Relaxed structures: Ag3LiS2

In Ag3LiS2, a fraction x of the Li atoms was replaced by In. Every composition used one cell of 12 atoms with 2 of these sites, and the atoms and the lattice relaxed.

Ag3InS2 (Ibam), unstable to distortion according to a learned potential, relaxed in PBEsol (Quantum ESPRESSO):
{"group": "Ibam", "cell": {"a": 7.55, "b": 9.235, "c": 8.324}, "sites": [["Ag", "4c", 0, 0, 0], ["Ag", "8e", 0.25, 0.25, 0.25], ["In", "4b", 0, 0.5, 0.25], ["S", "8j", 0.2376, 0.3688, 0.5]]}
